Trigonal Zr3NbVN5 from first principles

This crystal was built from Ta3NbVN5 (P3m1; itself made from TaN by substitution) by replacing Ta by Zr.

Method
VASP relaxed the cell in PBE, with PBE PAW potentials (N, V_sv, Zr_sv, Nb_sv), a 520 eV cutoff, Gaussian smearing of 0.1 eV. A copy was also relaxed with the machine-learned potential MACE-MPA-0.

Computing times, on virtual CPUs of a shared server
Method | k-points | One run
PBE (VASP) | 14×14×3 | 3.8 min on 2 CPUs
SCAN (VASP) | 14×14×3 | 4.8 min on 6 CPUs
MACE-MPA-0 | n/a | under 1 s on 1 CPU
One run is the wall time to compute the 10-atom cell from scratch, at fixed geometry with those k-points, plus any analysis of its bands, orbitals and charges, which differs between methods.

The density of states is a broadened average over interpolated bands, and can be 20% or more from the value at the Fermi level itself.

Structure
{"space_group": "P3m1 (No. 156)", "abc_angstrom": [3.026, 3.026, 14.331], "angles": [90, 90, 120], "sites": [["N", "1a", 0, 0, 0.0006], ["N", "1a", 0, 0, 0.1936], ["N", "1a", 0, 0, 0.4036], ["N", "1a", 0, 0, 0.6128], ["N", "1a", 0, 0, 0.7895], ["V", "1b", 0.3333, 0.6667, 0.7008], ["Nb", "1b", 0.3333, 0.6667, 0.0974], ["Zr", "1b", 0.3333, 0.6667, 0.3006], ["Zr", "1b", 0.3333, 0.6667, 0.5069], ["Zr", "1b", 0.3333, 0.6667, 0.8942]]}

Stability
At 0 K, MACE-MPA-0 finds no imaginary vibration in a supercell of 40 atoms.

Properties
Method | Formation energy (eV/atom) | Volume per atom (Å³) | Bulk modulus (GPa) | Density of states at E_F (states/eV per atom)
PBE | −1.203 | 11.36 | n/a | 0.54
MACE-MPA-0 | −1.170 | 11.42 | 262 | n/a

It has no band gap in PBE.